Crystal record: Ti2Cu4Ni2B (I4/mmm)

This crystal was derived from Ti2Rh4Ni2B (I4/mmm) by replacing Rh by Cu.

The DFT code relaxed the cell in PBEsol, with the DFT code's soft PAW datasets, plane waves to 420 eV, Gaussian smearing of 0.1 eV. A copy was also relaxed with the hybrid HSE06, the machine-learned potential MACE-MPA-0 and r2SCAN.

Computing times, on virtual CPUs of a shared AMD EPYC server
Method | k-points | One run
PBEsol | 8×8×8 | 43 s on 1 CPU
r2SCAN | 8×8×8 | 32 s on 1 CPU
HSE06 | 8×8×8 | 2 min on 8 CPUs
MACE-MPA-0 | n/a | under 1 s on 1 CPU
One run is the wall time to compute the 9-atom cell from scratch, at fixed geometry with those k-points, plus any analysis of its bands, orbitals and charges, which differs between methods.

A machine-learned potential finds that this structure, once disturbed, distorts and gains at least 97 meV per atom. The properties listed below are for a state with no moment on Ni. HSE06 tends to make a metal's bands too wide and its moments too large, so a GGA is often nearer to measurement. The density of states is a broadened average over interpolated bands, and can be 20% or more from the value at the Fermi level itself.

data_Ti2Cu4Ni2B
_symmetry_space_group_name_H-M 'I4/mmm'
_symmetry_Int_Tables_number 139
_cell_length_a 5.215
_cell_length_b 5.215
_cell_length_c 7.764
_cell_angle_alpha 90
_cell_angle_beta 90
_cell_angle_gamma 90
loop_
_atom_site_label
_atom_site_fract_x
_atom_site_fract_y
_atom_site_fract_z
B1 0 0 0
Ti1 0 0.5 0.25
Ni1 0 0 0.2507
Cu1 0.2691 0.2691 0

Formation energy (eV/atom): PBEsol gives −0.038, HSE06 gives 0.067, MACE-MPA-0 gives −0.027, r2SCAN gives −0.013
Volume per atom (Å³): PBEsol gives 11.73, HSE06 gives 12.07, MACE-MPA-0 gives 12.24, r2SCAN gives 11.88
Density of states at E_F (states/eV per atom): PBEsol gives 1.15, HSE06 gives 0.71, r2SCAN gives 1.05
Highest phonon at Γ (cm⁻¹): PBEsol gives 617, MACE-MPA-0 gives 593, r2SCAN gives 606

It has no band gap in PBEsol. It has none in HSE06 either.

At 0 K, PBEsol finds it unstable, with imaginary vibration at the zone centre (down to 52i cm⁻¹).